Relaxed structures: Ti5Al2C3

In Ti5Al2C3, one Al atom in 8 was replaced by Mg, Cr or Ru. All runs used one cell of 40 atoms, in which the atoms and the lattice relaxed.

Ti5Al2C3 (R-3m), relaxed in r2SCAN+rVV10:
{"group": "R-3m", "cell": {"a": 3.058, "c": 48.442}, "sites": [["Al", "6c", 0, 0, 0.0961], ["C", "3b", 0, 0, 0.5], ["C", "6c", 0, 0, 0.36], ["Ti", "3a", 0, 0, 0], ["Ti", "6c", 0, 0, 0.1903], ["Ti", "6c", 0, 0, 0.2845]]}

Mg substituting for Al in Ti5Al2C3 (R-3m), 1 in 8, relaxed in r2SCAN:
{"group": "R3m", "cell": {"a": 6.135, "c": 48.908}, "sites": [["Al", "3a", 0, 0, 0.4042], ["Al", "9b", 0.0004, 0.5002, 0.4042], ["Al", "9b", 0.0042, 0.5021, 0.5961], ["C", "3a", 0, 0, 0.001], ["C", "3a", 0, 0, 0.1396], ["C", "3a", 0, 0, 0.8592], ["C", "9b", 0.0004, 0.5002, 0.0007], ["C", "9b", 0.0005, 0.5003, 0.8594], ["C", "9b", 0.1667, 0.3333, 0.473], ["Mg", "3a", 0, 0, 0.5962], ["Ti", "3a", 0, 0, 0.2149], ["Ti", "3a", 0, 0, 0.3103], ["Ti", "3a", 0, 0, 0.4994], ["Ti", "3a", 0, 0, 0.6908], ["Ti", "3a", 0, 0, 0.7844], ["Ti", "9b", 0.1668, 0.3335, 0.1177], ["Ti", "9b", 0.1672, 0.3345, 0.8327], ["Ti", "9b", 0.1675, 0.335, 0.0243], ["Ti", "9b", 0.1676, 0.3352, 0.5476], ["Ti", "9b", 0.1679, 0.3358, 0.6443]]}

Mg substituting for Al in Ti5Al2C3 (R-3m), 1 in 8, relaxed in PBEsol:
{"group": "R3m", "cell": {"a": 6.098, "c": 48.573}, "sites": [["Al", "3a", 0, 0, 0.0957], ["Al", "9b", 0.1669, 0.3337, 0.4291], ["Al", "9b", 0.1685, 0.337, 0.2373], ["C", "3a", 0, 0, 0.3603], ["C", "3a", 0, 0, 0.499], ["C", "3a", 0, 0, 0.6409], ["C", "9b", 0.1667, 0.3333, 0.6935], ["C", "9b", 0.1669, 0.3337, 0.8327], ["C", "9b", 0.1669, 0.3338, 0.974], ["Mg", "3a", 0, 0, 0.9039], ["Ti", "3a", 0, 0, 0.0005], ["Ti", "3a", 0, 0, 0.1897], ["Ti", "3a", 0, 0, 0.2852], ["Ti", "3a", 0, 0, 0.7155], ["Ti", "3a", 0, 0, 0.8093], ["Ti", "9b", 0.0002, 0.5001, 0.7155], ["Ti", "9b", 0.0011, 0.5006, 0.0006], ["Ti", "9b", 0.0017, 0.5008, 0.8091], ["Ti", "9b", 0.0022, 0.5011, 0.2858], ["Ti", "9b", 0.0029, 0.5014, 0.189]]}

Mg substituting for Al in Ti5Al2C3 (R-3m), 1 in 8, relaxed in r2SCAN+rVV10:
{"group": "R3m", "cell": {"a": 6.124, "c": 48.806}, "sites": [["Al", "3a", 0, 0, 0.5958], ["Al", "9b", 0.1669, 0.3337, 0.9292], ["Al", "9b", 0.1688, 0.3376, 0.7372], ["C", "3a", 0, 0, 0.1408], ["C", "3a", 0, 0, 0.8604], ["C", "3a", 0, 0, 0.999], ["C", "9b", 0, 0.5, 0.8603], ["C", "9b", 0.1669, 0.3337, 0.3326], ["C", "9b", 0.1669, 0.3339, 0.4739], ["Mg", "3a", 0, 0, 0.4038], ["Ti", "3a", 0, 0, 0.2156], ["Ti", "3a", 0, 0, 0.3091], ["Ti", "3a", 0, 0, 0.5006], ["Ti", "3a", 0, 0, 0.6898], ["Ti", "3a", 0, 0, 0.785], ["Ti", "9b", 0.0002, 0.5001, 0.2157], ["Ti", "9b", 0.0011, 0.5005, 0.5006], ["Ti", "9b", 0.0016, 0.5008, 0.309], ["Ti", "9b", 0.0019, 0.5009, 0.7857], ["Ti", "9b", 0.0024, 0.5012, 0.6891]]}

Mg substituting for Al in Ti5Al2C3 (R-3m), 1 in 8, relaxed in HSE06:
{"group": "R3m", "cell": {"a": 6.108, "c": 48.713}, "sites": [["Al", "3a", 0, 0, 0.4042], ["Al", "9b", 0.0004, 0.5002, 0.4042], ["Al", "9b", 0.0037, 0.5019, 0.5961], ["C", "3a", 0, 0, 0.001], ["C", "3a", 0, 0, 0.1396], ["C", "3a", 0, 0, 0.8592], ["C", "9b", 0.0003, 0.5002, 0.0007], ["C", "9b", 0.0005, 0.5003, 0.8593], ["C", "9b", 0.1667, 0.3334, 0.473], ["Mg", "3a", 0, 0, 0.5962], ["Ti", "3a", 0, 0, 0.2147], ["Ti", "3a", 0, 0, 0.3104], ["Ti", "3a", 0, 0, 0.4994], ["Ti", "3a", 0, 0, 0.6908], ["Ti", "3a", 0, 0, 0.7846], ["Ti", "9b", 0.1668, 0.3335, 0.1179], ["Ti", "9b", 0.1672, 0.3344, 0.8327], ["Ti", "9b", 0.1674, 0.3348, 0.5474], ["Ti", "9b", 0.1675, 0.335, 0.0242], ["Ti", "9b", 0.1677, 0.3354, 0.6444]]}

Mg substituting for Al in Ti5Al2C3 (R-3m), 1 in 8, relaxed in HISS:
{"group": "R3m", "cell": {"a": 6.085, "c": 48.582}, "sites": [["Al", "3a", 0, 0, 0.5958], ["Al", "9b", 0.1668, 0.3337, 0.9292], ["Al", "9b", 0.1689, 0.3379, 0.7372], ["C", "3a", 0, 0, 0.1407], ["C", "3a", 0, 0, 0.8604], ["C", "3a", 0, 0, 0.9992], ["C", "9b", 0.0001, 0.5, 0.8603], ["C", "9b", 0.1669, 0.3337, 0.3326], ["C", "9b", 0.167, 0.334, 0.474], ["Mg", "3a", 0, 0, 0.4039], ["Ti", "3a", 0, 0, 0.2155], ["Ti", "3a", 0, 0, 0.3092], ["Ti", "3a", 0, 0, 0.5006], ["Ti", "3a", 0, 0, 0.6896], ["Ti", "3a", 0, 0, 0.7853], ["Ti", "9b", 0.0002, 0.5001, 0.2155], ["Ti", "9b", 0.0011, 0.5005, 0.5006], ["Ti", "9b", 0.0011, 0.5005, 0.7859], ["Ti", "9b", 0.0013, 0.5007, 0.689], ["Ti", "9b", 0.0015, 0.5007, 0.3091]]}

Cr substituting for Al in Ti5Al2C3 (R-3m), 1 in 8, spin-polarized, relaxed in r2SCAN:
{"group": "R3m", "cell": {"a": 6.118, "c": 48.777}, "sites": [["Al", "3a", 0, 0, 0.404], ["Al", "9b", 0.1668, 0.3335, 0.7374], ["Al", "9b", 0.1675, 0.3351, 0.9294], ["C", "3a", 0, 0, 0.0004], ["C", "3a", 0, 0, 0.1398], ["C", "3a", 0, 0, 0.8596], ["C", "9b", 0.0001, 0.5, 0.8596], ["C", "9b", 0.1667, 0.3335, 0.4732], ["C", "9b", 0.1668, 0.3336, 0.3338], ["Cr", "3a", 0, 0, 0.5961], ["Ti", "3a", 0, 0, 0.2153], ["Ti", "3a", 0, 0, 0.3099], ["Ti", "3a", 0, 0, 0.4996], ["Ti", "3a", 0, 0, 0.6908], ["Ti", "3a", 0, 0, 0.7844], ["Ti", "9b", 0.0007, 0.5003, 0.215], ["Ti", "9b", 0.0014, 0.5007, 0.3102], ["Ti", "9b", 0.1667, 0.3334, 0.1177], ["Ti", "9b", 0.167, 0.334, 0.0239], ["Ti", "9b", 0.167, 0.334, 0.8331]]}

Cr substituting for Al in Ti5Al2C3 (R-3m), 1 in 8, spin-polarized, relaxed in PBEsol:
{"group": "R3m", "cell": {"a": 6.075, "c": 48.346}, "sites": [["Al", "3a", 0, 0, 0.404], ["Al", "9b", 0.1667, 0.3335, 0.7374], ["Al", "9b", 0.1676, 0.3352, 0.9294], ["C", "3a", 0, 0, 0.0001], ["C", "3a", 0, 0, 0.14], ["C", "3a", 0, 0, 0.8598], ["C", "9b", 0.1667, 0.3335, 0.193], ["C", "9b", 0.1667, 0.3335, 0.4734], ["C", "9b", 0.1669, 0.3337, 0.3336], ["Cr", "3a", 0, 0, 0.596], ["Ti", "3a", 0, 0, 0.2155], ["Ti", "3a", 0, 0, 0.3097], ["Ti", "3a", 0, 0, 0.4998], ["Ti", "3a", 0, 0, 0.6906], ["Ti", "3a", 0, 0, 0.7846], ["Ti", "9b", 0, 0.5, 0.7846], ["Ti", "9b", 0.0011, 0.5005, 0.2153], ["Ti", "9b", 0.0017, 0.5009, 0.3098], ["Ti", "9b", 0.1668, 0.3336, 0.0237], ["Ti", "9b", 0.1669, 0.3338, 0.8333]]}

Cr substituting for Al in Ti5Al2C3 (R-3m), 1 in 8, spin-polarized, relaxed in r2SCAN+rVV10:
{"group": "R3m", "cell": {"a": 6.106, "c": 48.679}, "sites": [["Al", "3a", 0, 0, 0.596], ["Al", "9b", 0.0002, 0.5001, 0.596], ["Al", "9b", 0.0018, 0.5009, 0.4039], ["C", "3a", 0, 0, 0.1404], ["C", "3a", 0, 0, 0.8602], ["C", "3a", 0, 0, 0.9996], ["C", "9b", 0.0001, 0.5001, 0.8602], ["C", "9b", 0.0003, 0.5001, 0.9995], ["C", "9b", 0.1667, 0.3334, 0.4737], ["Cr", "3a", 0, 0, 0.4039], ["Ti", "3a", 0, 0, 0.2156], ["Ti", "3a", 0, 0, 0.3091], ["Ti", "3a", 0, 0, 0.5004], ["Ti", "3a", 0, 0, 0.6902], ["Ti", "3a", 0, 0, 0.7846], ["Ti", "9b", 0, 0.5, 0.2157], ["Ti", "9b", 0.0006, 0.5003, 0.3094], ["Ti", "9b", 0.0007, 0.5003, 0.5002], ["Ti", "9b", 0.167, 0.3341, 0.1183], ["Ti", "9b", 0.1674, 0.3348, 0.0232]]}

Cr substituting for Al in Ti5Al2C3 (R-3m), 1 in 8, spin-polarized, relaxed in HSE06:
{"group": "R3m", "cell": {"a": 6.093, "c": 48.664}, "sites": [["Al", "3a", 0, 0, 0.4041], ["Al", "9b", 0.1667, 0.3334, 0.7374], ["Al", "9b", 0.1674, 0.3347, 0.9295], ["C", "3a", 0, 0, 0.0006], ["C", "3a", 0, 0, 0.1397], ["C", "3a", 0, 0, 0.8594], ["C", "9b", 0.0001, 0.5001, 0.8594], ["C", "9b", 0.1668, 0.3335, 0.4731], ["C", "9b", 0.1668, 0.3336, 0.334], ["Cr", "3a", 0, 0, 0.596], ["Ti", "3a", 0, 0, 0.215], ["Ti", "3a", 0, 0, 0.3102], ["Ti", "3a", 0, 0, 0.4995], ["Ti", "3a", 0, 0, 0.6909], ["Ti", "3a", 0, 0, 0.7845], ["Ti", "9b", 0.0008, 0.5004, 0.2146], ["Ti", "9b", 0.0015, 0.5007, 0.3106], ["Ti", "9b", 0.1667, 0.3334, 0.1178], ["Ti", "9b", 0.1671, 0.3341, 0.8329], ["Ti", "9b", 0.1672, 0.3343, 0.024]]}

Cr substituting for Al in Ti5Al2C3 (R-3m), 1 in 8, spin-polarized, relaxed in HISS:
{"group": "R3m", "cell": {"a": 6.071, "c": 48.546}, "sites": [["Al", "3a", 0, 0, 0.0959], ["Al", "9b", 0.0013, 0.5006, 0.9038], ["Al", "9b", 0.1667, 0.3334, 0.4293], ["C", "3a", 0, 0, 0.3603], ["C", "3a", 0, 0, 0.4994], ["C", "3a", 0, 0, 0.6406], ["C", "9b", 0.0002, 0.5001, 0.3603], ["C", "9b", 0.0002, 0.5001, 0.4993], ["C", "9b", 0.1668, 0.3335, 0.9739], ["Cr", "3a", 0, 0, 0.904], ["Ti", "3a", 0, 0, 0.0006], ["Ti", "3a", 0, 0, 0.1897], ["Ti", "3a", 0, 0, 0.2851], ["Ti", "3a", 0, 0, 0.7155], ["Ti", "3a", 0, 0, 0.809], ["Ti", "9b", 0.0001, 0.5001, 0.7155], ["Ti", "9b", 0.0008, 0.5004, 0.0004], ["Ti", "9b", 0.0011, 0.5006, 0.8092], ["Ti", "9b", 0.1671, 0.3342, 0.6188], ["Ti", "9b", 0.1673, 0.3347, 0.5227]]}

Ru substituting for Al in Ti5Al2C3 (R-3m), 1 in 8, relaxed in r2SCAN:
{"group": "R3m", "cell": {"a": 6.104, "c": 48.39}, "sites": [["Al", "3a", 0, 0, 0.5964], ["Al", "9b", 0.001, 0.5005, 0.5962], ["Al", "9b", 0.0069, 0.5035, 0.4041], ["C", "3a", 0, 0, 0.0005], ["C", "3a", 0, 0, 0.1397], ["C", "3a", 0, 0, 0.8599], ["C", "9b", 0.0002, 0.5001, 0.8599], ["C", "9b", 0.0009, 0.5005, 0.1397], ["C", "9b", 0.0011, 0.5006, 0.0002], ["Ru", "3a", 0, 0, 0.4019], ["Ti", "3a", 0, 0, 0.2156], ["Ti", "3a", 0, 0, 0.3096], ["Ti", "3a", 0, 0, 0.4998], ["Ti", "3a", 0, 0, 0.6907], ["Ti", "3a", 0, 0, 0.7842], ["Ti", "9b", 0.0002, 0.5001, 0.2155], ["Ti", "9b", 0.1669, 0.3339, 0.833], ["Ti", "9b", 0.1672, 0.3344, 0.6434], ["Ti", "9b", 0.1673, 0.3347, 0.117], ["Ti", "9b", 0.1696, 0.3392, 0.0249]]}

Ru substituting for Al in Ti5Al2C3 (R-3m), 1 in 8, relaxed in PBEsol:
{"group": "R3m", "cell": {"a": 6.067, "c": 48.043}, "sites": [["Al", "3a", 0, 0, 0.5963], ["Al", "9b", 0.0007, 0.5004, 0.5962], ["Al", "9b", 0.0075, 0.5037, 0.4042], ["C", "3a", 0, 0, 0.0007], ["C", "3a", 0, 0, 0.1397], ["C", "3a", 0, 0, 0.8598], ["C", "9b", 0.0002, 0.5001, 0.8597], ["C", "9b", 0.001, 0.5005, 0.1397], ["C", "9b", 0.0012, 0.5006, 0.0003], ["Ru", "3a", 0, 0, 0.4023], ["Ti", "3a", 0, 0, 0.2154], ["Ti", "3a", 0, 0, 0.3097], ["Ti", "3a", 0, 0, 0.4997], ["Ti", "3a", 0, 0, 0.6907], ["Ti", "3a", 0, 0, 0.7842], ["Ti", "9b", 0.0002, 0.5001, 0.2154], ["Ti", "9b", 0.167, 0.334, 0.833], ["Ti", "9b", 0.1673, 0.3346, 0.6435], ["Ti", "9b", 0.1674, 0.3349, 0.1169], ["Ti", "9b", 0.1696, 0.3391, 0.025]]}

Ru substituting for Al in Ti5Al2C3 (R-3m), 1 in 8, relaxed in r2SCAN+rVV10:
{"group": "R3m", "cell": {"a": 6.093, "c": 48.29}, "sites": [["Al", "3a", 0, 0, 0.4036], ["Al", "9b", 0.1672, 0.3343, 0.7371], ["Al", "9b", 0.17, 0.3401, 0.9292], ["C", "3a", 0, 0, 0.1401], ["C", "3a", 0, 0, 0.8603], ["C", "3a", 0, 0, 0.9994], ["C", "9b", 0.1668, 0.3335, 0.4735], ["C", "9b", 0.1671, 0.3343, 0.1937], ["C", "9b", 0.1672, 0.3345, 0.3331], ["Ru", "3a", 0, 0, 0.5979], ["Ti", "3a", 0, 0, 0.2159], ["Ti", "3a", 0, 0, 0.3092], ["Ti", "3a", 0, 0, 0.5003], ["Ti", "3a", 0, 0, 0.6905], ["Ti", "3a", 0, 0, 0.7844], ["Ti", "9b", 0.0006, 0.5003, 0.5003], ["Ti", "9b", 0.001, 0.5005, 0.69], ["Ti", "9b", 0.0015, 0.5007, 0.2165], ["Ti", "9b", 0.0057, 0.5029, 0.3083], ["Ti", "9b", 0.1668, 0.3335, 0.1177]]}

Ru substituting for Al in Ti5Al2C3 (R-3m), 1 in 8, relaxed in HSE06:
{"group": "R3m", "cell": {"a": 6.075, "c": 48.294}, "sites": [["Al", "3a", 0, 0, 0.5963], ["Al", "9b", 0.0012, 0.5006, 0.5961], ["Al", "9b", 0.0071, 0.5036, 0.4042], ["C", "3a", 0, 0, 0.0003], ["C", "3a", 0, 0, 0.1399], ["C", "3a", 0, 0, 0.86], ["C", "9b", 0.0002, 0.5001, 0.86], ["C", "9b", 0.0009, 0.5005, 0.1399], ["C", "9b", 0.0012, 0.5006, 0.9998], ["Ru", "3a", 0, 0, 0.4006], ["Ti", "3a", 0, 0, 0.2155], ["Ti", "3a", 0, 0, 0.3094], ["Ti", "3a", 0, 0, 0.4999], ["Ti", "3a", 0, 0, 0.6906], ["Ti", "3a", 0, 0, 0.7846], ["Ti", "9b", 0.0003, 0.5001, 0.2155], ["Ti", "9b", 0.1669, 0.3338, 0.8332], ["Ti", "9b", 0.1672, 0.3344, 0.6434], ["Ti", "9b", 0.1673, 0.3346, 0.1174], ["Ti", "9b", 0.1703, 0.3407, 0.0248]]}

Ru substituting for Al in Ti5Al2C3 (R-3m), 1 in 8, relaxed in HISS:
{"group": "R3m", "cell": {"a": 6.048, "c": 48.221}, "sites": [["Al", "3a", 0, 0, 0.5963], ["Al", "9b", 0.0013, 0.5006, 0.5961], ["Al", "9b", 0.0051, 0.5025, 0.4042], ["C", "3a", 0, 0, 0.0001], ["C", "3a", 0, 0, 0.14], ["C", "3a", 0, 0, 0.8601], ["C", "9b", 0.0003, 0.5001, 0.86], ["C", "9b", 0.0008, 0.5004, 0.14], ["C", "9b", 0.0012, 0.5006, 0.9997], ["Ru", "3a", 0, 0, 0.4004], ["Ti", "3a", 0, 0, 0.2156], ["Ti", "3a", 0, 0, 0.3093], ["Ti", "3a", 0, 0, 0.5], ["Ti", "3a", 0, 0, 0.6907], ["Ti", "3a", 0, 0, 0.7846], ["Ti", "9b", 0.0004, 0.5002, 0.2156], ["Ti", "9b", 0.1669, 0.3338, 0.8333], ["Ti", "9b", 0.167, 0.334, 0.6433], ["Ti", "9b", 0.1675, 0.335, 0.1174], ["Ti", "9b", 0.1701, 0.3403, 0.0247]]}
